Relaxed structures: CaMnF6

Films of CaMnF6 with (100) faces were cut to different thicknesses. Each has the bulk's composition, and bare surfaces. Indices refer to the conventional cell of the ordered crystal (C2/m). The in-plane lattice was held at the bulk's, and all atoms relaxed.

CaMnF6 (C2/m), spin-polarized, relaxed in r2SCAN+rVV10 (doubtful: it relaxed to a cell whose proportions differ from the given one's by over 8%):
{"group": "C2/m", "cell": {"a": 9.014, "b": 5.747, "c": 5.325, "beta": 123.28}, "sites": [["Ca", "2a", 0, 0, 0], ["F", "4i", 0.222, 0.5, 0.5783], ["F", "8j", 0.0653, 0.2784, 0.7814], ["Mn", "2d", 0, 0.5, 0.5]]}

The (100) surface of CaMnF6 (C2/m), 3.9 Å film, spin-polarized, relaxed in HSE06:
8
Lattice="5.6205 0 0 0 5.7298 0 0 0 16.4526" pbc="T T F"
F 5.264 0 6.503
F 1.253 1.302 7.993
F 1.253 4.427 7.993
Mn 5.6 0 8.226
Ca 2.79 2.865 8.226
F 4.327 1.302 8.46
F 4.327 4.427 8.46
F 0.316 0 9.949

The (100) surface of CaMnF6 (C2/m), 3.9 Å film, spin-polarized, relaxed in PBEsol:
8
Lattice="5.5313 0 0 0 5.707 0 0 0 16.4526" pbc="T T F"
F 5.04 0 6.529
F 1.234 1.309 7.897
F 1.234 4.398 7.897
Mn 5.511 0 8.226
Ca 2.746 2.854 8.226
F 4.257 1.309 8.555
F 4.257 4.398 8.555
F 0.452 0 9.924

The (100) surface of CaMnF6 (C2/m), 3.9 Å film, spin-polarized, relaxed in r2SCAN:
8
Lattice="5.4682 0 0 0 5.7266 0 0 0 16.4526" pbc="T T F"
F 4.845 0 6.569
F 1.204 1.31 7.809
F 1.204 4.416 7.809
Mn 5.449 0 8.226
Ca 2.714 2.863 8.226
F 4.225 1.31 8.644
F 4.225 4.416 8.644
F 0.584 0 9.884

The (100) surface of CaMnF6 (C2/m), 3.9 Å film, spin-polarized, relaxed in r2SCAN+rVV10:
8
Lattice="5.3248 0 0 0 5.7464 0 0 0 16.4526" pbc="T T F"
F 4.56 0 6.627
F 1.16 1.316 7.714
F 1.16 4.431 7.714
Mn 5.306 0 8.226
Ca 2.643 2.873 8.226
F 4.126 1.316 8.739
F 4.126 4.431 8.739
F 0.726 0 9.826

The (100) surface of CaMnF6 (C2/m), 7.8 Å film, spin-polarized, relaxed in HSE06:
16
Lattice="5.6205 0 0 0 5.7298 0 0 0 20.3613" pbc="T T F"
F 5.312 0 6.312
F 1.243 1.284 7.851
F 1.243 4.446 7.851
Mn 5.595 0 8.009
F 4.337 1.286 8.258
F 4.337 4.444 8.258
Ca 2.748 2.865 8.36
F 0.274 0 9.841
F 2.476 2.865 10.52
Ca 0.001 0 12.001
F 4.033 1.579 12.103
F 4.033 4.151 12.103
Mn 2.775 2.865 12.352
F 1.506 1.581 12.51
F 1.506 4.149 12.51
F 3.058 2.865 14.049

The (100) surface of CaMnF6 (C2/m), 7.8 Å film, spin-polarized, relaxed in PBEsol:
16
Lattice="5.5313 0 0 0 5.707 0 0 0 20.3613" pbc="T T F"
F 5.093 0 6.366
F 1.25 1.289 7.773
F 1.25 4.418 7.773
Mn 5.527 0 8.038
F 4.29 1.291 8.4
Ca 2.702 2.854 8.408
F 4.29 4.416 8.4
F 0.456 0 9.841
F 2.25 2.854 10.521
Ca 0.004 0 11.953
F 3.947 1.562 11.961
F 3.947 4.145 11.961
Mn 2.711 2.854 12.323
F 1.456 1.564 12.588
F 1.456 4.143 12.588
F 3.144 2.854 13.995

The (100) surface of CaMnF6 (C2/m), 7.8 Å film, spin-polarized, relaxed in r2SCAN:
16
Lattice="5.4682 0 0 0 5.7266 0 0 0 20.3613" pbc="T T F"
F 4.914 0 6.448
F 1.237 1.29 7.73
F 1.237 4.436 7.73
Mn 0.008 0 8.084
Ca 2.675 2.863 8.421
F 4.269 1.292 8.536
F 4.269 4.435 8.536
F 0.598 0 9.845
F 2.077 2.863 10.516
F 3.874 1.572 11.825
F 3.874 4.155 11.825
Ca 0 0 11.94
Mn 2.667 2.863 12.278
F 1.438 1.573 12.631
F 1.438 4.154 12.631
F 3.229 2.863 13.913
